Computed properties of Ru5Al3 (Cmmm)

Ru5Al3 was derived from Ni5Al3 (Cmmm) by replacing Ni by Ru.

Method
Structure relaxed by r2SCAN in the program VASP. Relaxed separately: PBEsol (VASP) and the machine-learned potential PET-OMat-S.

Computing times, on virtual CPUs of a shared Intel Xeon server
Method | k-points | One run
r2SCAN (VASP) | 8×8×11 | 4.8 min on 16 CPUs
PBEsol (VASP) | 8×8×11 | 4.5 min on 4 CPUs
PET-OMat-S | n/a | under 1 s on 1 CPU
One run is the wall time to compute the 8-atom cell from scratch, at fixed geometry with those k-points, plus any analysis of its bands, orbitals and charges, which differs between methods.

The cell's proportions changed by 26% as it relaxed. r2SCAN tends to overstate a metal's moments. The density of states is a broadened average over interpolated bands, and can be 20% or more from the value at the Fermi level itself. Bulk Ru5Al3 was computed with parallel spins. At its relaxed geometry under PBEsol, one antiparallel start ends about 35 meV per magnetic atom lower, so the moment, gap and stability given are not the ground state's. That test may not hold for r2SCAN, which finds much larger moments.

Structure
{"space_group": "Cmmm (No. 65)", "abc_angstrom": [5.998, 8.494, 4.263], "angles": [90, 90, 90], "sites": [["Al", "2b", 0, 0.5, 0], ["Al", "4j", 0, 0.2492, 0.5], ["Ru", "2a", 0, 0, 0], ["Ru", "4e", 0.25, 0.25, 0], ["Ru", "4h", 0.2513, 0, 0.5]]}

Properties
Formation energy (eV/atom): r2SCAN gives −0.466, PBEsol gives −0.350, PET-OMat-S gives −0.367
Spin moment per atom (μB): r2SCAN gives 0.28, PBEsol gives 0.22
Volume per atom (Å³): r2SCAN gives 13.57, PBEsol gives 13.39, PET-OMat-S gives 13.80
Bulk modulus (GPa): PET-OMat-S gives 216
Density of states at E_F (states/eV per atom): r2SCAN gives 0.57, PBEsol gives 0.81

It has no band gap in r2SCAN, and the states at the Fermi level are mainly Ru d.

Stability
At 0 K, PET-OMat-S finds no imaginary vibration in a supercell of 64 atoms.